Relaxed structures: Cs2TaClBr5

In Cs2TaClBr5, one Cl atom in 4 was replaced by S, Te or I. All runs used one cell of 36 atoms, in which the atoms and the lattice relaxed.

Cs2TaClBr5 (I4mm), relaxed in r2SCAN:
{"group": "I4mm", "cell": {"a": 7.649, "c": 10.736}, "sites": [["Br", "2a", 0, 0, 0.5118], ["Br", "8c", 0.2381, 0.2381, 0.7501], ["Cl", "2a", 0, 0, 0.9741], ["Cs", "4b", 0, 0.5, 0.4999], ["Ta", "2a", 0, 0, 0.7511]]}

Cs2TaClBr5 (I4mm), relaxed in PBEsol:
{"group": "I4mm", "cell": {"a": 7.493, "c": 10.582}, "sites": [["Br", "2a", 0, 0, 0.5094], ["Br", "8c", 0.2412, 0.2412, 0.75], ["Cl", "2a", 0, 0, 0.9764], ["Cs", "4b", 0, 0.5, 0.5], ["Ta", "2a", 0, 0, 0.751]]}

Cs2TaClBr5 (I4mm), relaxed in r2SCAN+D3(BJ)-ATM:
{"group": "I4mm", "cell": {"a": 7.559, "c": 10.631}, "sites": [["Br", "2a", 0, 0, 0.5097], ["Br", "8c", 0.2406, 0.2406, 0.75], ["Cl", "2a", 0, 0, 0.9764], ["Cs", "4b", 0, 0.5, 0.4999], ["Ta", "2a", 0, 0, 0.7511]]}

S substituting for Cl in Cs2TaClBr5 (I4mm), 1 in 4, relaxed in r2SCAN:
{"group": "I4mm", "cell": {"a": 10.785, "c": 21.674}, "sites": [["Br", "2a", 0, 0, 0.2591], ["Br", "2a", 0, 0, 0.756], ["Br", "4b", 0, 0.5, 0.0065], ["Br", "8d", 0, 0.2385, 0.874], ["Br", "8d", 0, 0.2385, 0.3751], ["Br", "8d", 0, 0.2618, 0.1239], ["Br", "8d", 0, 0.2618, 0.6251], ["Cl", "2a", 0, 0, 0.9847], ["Cl", "4b", 0, 0.5, 0.2354], ["Cs", "8c", 0.2451, 0.2451, 0.2498], ["Cs", "8c", 0.2489, 0.2489, 0.4992], ["S", "2a", 0, 0, 0.4895], ["Ta", "2a", 0, 0, 0.3882], ["Ta", "2a", 0, 0, 0.874], ["Ta", "4b", 0, 0.5, 0.1251]]}

S substituting for Cl in Cs2TaClBr5 (I4mm), 1 in 4, relaxed in PBEsol:
{"group": "I4mm", "cell": {"a": 10.568, "c": 21.344}, "sites": [["Br", "2a", 0, 0, 0.2587], ["Br", "2a", 0, 0, 0.7547], ["Br", "4b", 0, 0.5, 0.0052], ["Br", "8d", 0, 0.2416, 0.8741], ["Br", "8d", 0, 0.2417, 0.375], ["Br", "8d", 0, 0.2586, 0.1239], ["Br", "8d", 0, 0.2587, 0.6249], ["Cl", "2a", 0, 0, 0.9859], ["Cl", "4b", 0, 0.5, 0.2366], ["Cs", "8c", 0.2453, 0.2453, 0.25], ["Cs", "8c", 0.2483, 0.2483, 0.499], ["S", "2a", 0, 0, 0.4914], ["Ta", "2a", 0, 0, 0.3883], ["Ta", "2a", 0, 0, 0.8741], ["Ta", "4b", 0, 0.5, 0.1249]]}

S substituting for Cl in Cs2TaClBr5 (I4mm), 1 in 4, relaxed in r2SCAN+D3(BJ)-ATM:
{"group": "I4mm", "cell": {"a": 10.661, "c": 21.445}, "sites": [["Br", "2a", 0, 0, 0.2579], ["Br", "2a", 0, 0, 0.7548], ["Br", "4b", 0, 0.5, 0.0054], ["Br", "8d", 0, 0.2409, 0.874], ["Br", "8d", 0, 0.241, 0.3749], ["Br", "8d", 0, 0.2593, 0.1239], ["Br", "8d", 0, 0.2594, 0.6251], ["Cl", "2a", 0, 0, 0.9859], ["Cl", "4b", 0, 0.5, 0.2367], ["Cs", "8c", 0.2456, 0.2456, 0.2499], ["Cs", "8c", 0.2493, 0.2493, 0.4993], ["S", "2a", 0, 0, 0.4906], ["Ta", "2a", 0, 0, 0.3882], ["Ta", "2a", 0, 0, 0.874], ["Ta", "4b", 0, 0.5, 0.1251]]}

Te substituting for Cl in Cs2TaClBr5 (I4mm), 1 in 4, relaxed in r2SCAN:
{"group": "I4mm", "cell": {"a": 10.852, "c": 21.725}, "sites": [["Br", "2a", 0, 0, 0.2582], ["Br", "2a", 0, 0, 0.7547], ["Br", "4b", 0, 0.5, 0.0074], ["Br", "8d", 0, 0.2372, 0.3731], ["Br", "8d", 0, 0.2372, 0.8727], ["Br", "8d", 0, 0.2629, 0.1244], ["Br", "8d", 0, 0.2641, 0.6266], ["Cl", "2a", 0, 0, 0.9831], ["Cl", "4b", 0, 0.5, 0.236], ["Cs", "8c", 0.245, 0.245, 0.2495], ["Cs", "8c", 0.245, 0.245, 0.9984], ["Ta", "2a", 0, 0, 0.3855], ["Ta", "2a", 0, 0, 0.8722], ["Ta", "4b", 0, 0.5, 0.126], ["Te", "2a", 0, 0, 0.5033]]}

Te substituting for Cl in Cs2TaClBr5 (I4mm), 1 in 4, relaxed in PBEsol:
{"group": "I4mm", "cell": {"a": 10.641, "c": 21.355}, "sites": [["Br", "2a", 0, 0, 0.2582], ["Br", "2a", 0, 0, 0.7532], ["Br", "4b", 0, 0.5, 0.0058], ["Br", "8d", 0, 0.2402, 0.8726], ["Br", "8d", 0, 0.2403, 0.3735], ["Br", "8d", 0, 0.2599, 0.1242], ["Br", "8d", 0, 0.261, 0.6263], ["Cl", "2a", 0, 0, 0.9843], ["Cl", "4b", 0, 0.5, 0.2372], ["Cs", "8c", 0.2449, 0.2449, 0.2497], ["Cs", "8c", 0.2456, 0.2456, 0.998], ["Ta", "2a", 0, 0, 0.386], ["Ta", "2a", 0, 0, 0.8721], ["Ta", "4b", 0, 0.5, 0.1256], ["Te", "2a", 0, 0, 0.5059]]}

Te substituting for Cl in Cs2TaClBr5 (I4mm), 1 in 4, relaxed in r2SCAN+D3(BJ)-ATM:
{"group": "I4mm", "cell": {"a": 10.726, "c": 21.499}, "sites": [["Br", "2a", 0, 0, 0.257], ["Br", "2a", 0, 0, 0.7535], ["Br", "4b", 0, 0.5, 0.0064], ["Br", "8d", 0, 0.2397, 0.8726], ["Br", "8d", 0, 0.2398, 0.3728], ["Br", "8d", 0, 0.2604, 0.1244], ["Br", "8d", 0, 0.2617, 0.6268], ["Cl", "2a", 0, 0, 0.9843], ["Cl", "4b", 0, 0.5, 0.2374], ["Cs", "8c", 0.2447, 0.2447, 0.9983], ["Cs", "8c", 0.2456, 0.2456, 0.2495], ["Ta", "2a", 0, 0, 0.3852], ["Ta", "2a", 0, 0, 0.8721], ["Ta", "4b", 0, 0.5, 0.1261], ["Te", "2a", 0, 0, 0.5041]]}

I substituting for Cl in Cs2TaClBr5 (I4mm), 1 in 4, relaxed in r2SCAN:
{"group": "I4mm", "cell": {"a": 10.864, "c": 21.656}, "sites": [["Br", "2a", 0, 0, 0.2532], ["Br", "2a", 0, 0, 0.7558], ["Br", "4b", 0, 0.5, 0.0076], ["Br", "8d", 0, 0.2369, 0.3721], ["Br", "8d", 0, 0.2372, 0.8741], ["Br", "8d", 0, 0.2628, 0.1254], ["Br", "8d", 0, 0.2639, 0.6269], ["Cl", "2a", 0, 0, 0.9852], ["Cl", "4b", 0, 0.5, 0.2372], ["Cs", "8c", 0.2451, 0.2451, 0.9997], ["Cs", "8c", 0.2495, 0.2495, 0.2494], ["I", "2a", 0, 0, 0.5005], ["Ta", "2a", 0, 0, 0.3719], ["Ta", "2a", 0, 0, 0.8741], ["Ta", "4b", 0, 0.5, 0.1266]]}

I substituting for Cl in Cs2TaClBr5 (I4mm), 1 in 4, relaxed in PBEsol:
{"group": "I4mm", "cell": {"a": 10.653, "c": 21.286}, "sites": [["Br", "2a", 0, 0, 0.2522], ["Br", "2a", 0, 0, 0.7544], ["Br", "4b", 0, 0.5, 0.0061], ["Br", "8d", 0, 0.2401, 0.3724], ["Br", "8d", 0, 0.2401, 0.8741], ["Br", "8d", 0, 0.2598, 0.1254], ["Br", "8d", 0, 0.2608, 0.6267], ["Cl", "2a", 0, 0, 0.9866], ["Cl", "4b", 0, 0.5, 0.2384], ["Cs", "8c", 0.2452, 0.2452, 0.9996], ["Cs", "8c", 0.2496, 0.2496, 0.2496], ["I", "2a", 0, 0, 0.5018], ["Ta", "2a", 0, 0, 0.3721], ["Ta", "2a", 0, 0, 0.8741], ["Ta", "4b", 0, 0.5, 0.1264]]}

I substituting for Cl in Cs2TaClBr5 (I4mm), 1 in 4, relaxed in r2SCAN+D3(BJ)-ATM:
{"group": "I4mm", "cell": {"a": 10.737, "c": 21.436}, "sites": [["Br", "2a", 0, 0, 0.2522], ["Br", "2a", 0, 0, 0.7546], ["Br", "4b", 0, 0.5, 0.0065], ["Br", "8d", 0, 0.2396, 0.3722], ["Br", "8d", 0, 0.2397, 0.874], ["Br", "8d", 0, 0.2603, 0.1254], ["Br", "8d", 0, 0.2615, 0.627], ["Cl", "2a", 0, 0, 0.9863], ["Cl", "4b", 0, 0.5, 0.2384], ["Cs", "8c", 0.2447, 0.2447, 0.9996], ["Cs", "8c", 0.2495, 0.2495, 0.2495], ["I", "2a", 0, 0, 0.5015], ["Ta", "2a", 0, 0, 0.3719], ["Ta", "2a", 0, 0, 0.874], ["Ta", "4b", 0, 0.5, 0.1267]]}
